Relaxed structures: AgCuAl2Te4

In AgCuAl2Te4, one Al atom in 8 was replaced by Zn or Ge. All runs used one cell of 32 atoms, in which the atoms and the lattice relaxed.

AgCuAl2Te4 (I-42m), relaxed in r2SCAN+D3(BJ)-ATM:
{"group": "I-42m", "cell": {"a": 6.07, "c": 12.405}, "sites": [["Ag", "2a", 0, 0, 0], ["Al", "4d", 0, 0.5, 0.25], ["Cu", "2b", 0, 0, 0.5], ["Te", "8i", 0.2368, 0.2368, 0.6256]]}

Zn substituting for Al in AgCuAl2Te4 (I-42m), 1 in 8, relaxed in r2SCAN:
{"group": "I-4", "cell": {"a": 8.598, "c": 25.002}, "sites": [["Ag", "8g", 0.2479, 0.2513, 0.3763], ["Al", "2b", 0, 0, 0.5], ["Al", "2c", 0, 0.5, 0.25], ["Al", "2d", 0, 0.5, 0.75], ["Al", "4e", 0, 0, 0.2486], ["Al", "4f", 0, 0.5, 0.0027], ["Cu", "8g", 0.2478, 0.7488, 0.3754], ["Te", "8g", 0.0125, 0.7517, 0.3115], ["Te", "8g", 0.0126, 0.7486, 0.8131], ["Te", "8g", 0.0138, 0.2511, 0.5616], ["Te", "8g", 0.0141, 0.2495, 0.0622], ["Zn", "2a", 0, 0, 0]]}

Zn substituting for Al in AgCuAl2Te4 (I-42m), 1 in 8, relaxed in PBEsol:
{"group": "I-4", "cell": {"a": 8.552, "c": 24.659}, "sites": [["Ag", "8g", 0.2478, 0.2512, 0.376], ["Al", "2b", 0, 0, 0.5], ["Al", "2c", 0, 0.5, 0.25], ["Al", "2d", 0, 0.5, 0.75], ["Al", "4e", 0, 0, 0.2486], ["Al", "4f", 0, 0.5, 0.0027], ["Cu", "8g", 0.2481, 0.7489, 0.3754], ["Te", "8g", 0.0122, 0.7486, 0.8142], ["Te", "8g", 0.0125, 0.7517, 0.3127], ["Te", "8g", 0.0132, 0.2513, 0.5627], ["Te", "8g", 0.0133, 0.2481, 0.0629], ["Zn", "2a", 0, 0, 0]]}

Ge substituting for Al in AgCuAl2Te4 (I-42m), 1 in 8, relaxed in r2SCAN:
{"group": "I-4", "cell": {"a": 8.664, "c": 24.894}, "sites": [["Ag", "8g", 0.247, 0.75, 0.6252], ["Al", "2b", 0, 0, 0.5], ["Al", "2c", 0, 0.5, 0.25], ["Al", "2d", 0, 0.5, 0.75], ["Al", "4e", 0, 0, 0.2488], ["Al", "4f", 0, 0.5, 0.0003], ["Cu", "8g", 0.2476, 0.7502, 0.3746], ["Ge", "2a", 0, 0, 0], ["Te", "8g", 0.0121, 0.7515, 0.3114], ["Te", "8g", 0.0124, 0.2597, 0.0646], ["Te", "8g", 0.0139, 0.7489, 0.8126], ["Te", "8g", 0.0143, 0.2501, 0.5618]]}

Ge substituting for Al in AgCuAl2Te4 (I-42m), 1 in 8, relaxed in PBEsol:
{"group": "I-4", "cell": {"a": 8.627, "c": 24.508}, "sites": [["Ag", "8g", 0.2472, 0.7498, 0.6252], ["Al", "2b", 0, 0, 0.5], ["Al", "2c", 0, 0.5, 0.25], ["Al", "2d", 0, 0.5, 0.75], ["Al", "4e", 0, 0, 0.249], ["Al", "4f", 0, 0.5, 0.0002], ["Cu", "8g", 0.248, 0.7501, 0.3746], ["Ge", "2a", 0, 0, 0], ["Te", "8g", 0.0117, 0.7513, 0.3126], ["Te", "8g", 0.0118, 0.259, 0.0654], ["Te", "8g", 0.0134, 0.749, 0.8136], ["Te", "8g", 0.014, 0.25, 0.563]]}

Ge substituting for Al in AgCuAl2Te4 (I-42m), 1 in 8, relaxed in r2SCAN+D3(BJ)-ATM:
{"group": "I-4", "cell": {"a": 8.627, "c": 24.769}, "sites": [["Ag", "8g", 0.2467, 0.75, 0.6252], ["Al", "2b", 0, 0, 0.5], ["Al", "2c", 0, 0.5, 0.25], ["Al", "2d", 0, 0.5, 0.75], ["Al", "4e", 0, 0, 0.2488], ["Al", "4f", 0, 0.5, 0.0002], ["Cu", "8g", 0.2475, 0.7502, 0.3745], ["Ge", "2a", 0, 0, 0], ["Te", "8g", 0.012, 0.7516, 0.3114], ["Te", "8g", 0.0124, 0.2599, 0.0647], ["Te", "8g", 0.0139, 0.7489, 0.8127], ["Te", "8g", 0.0146, 0.2501, 0.5619]]}
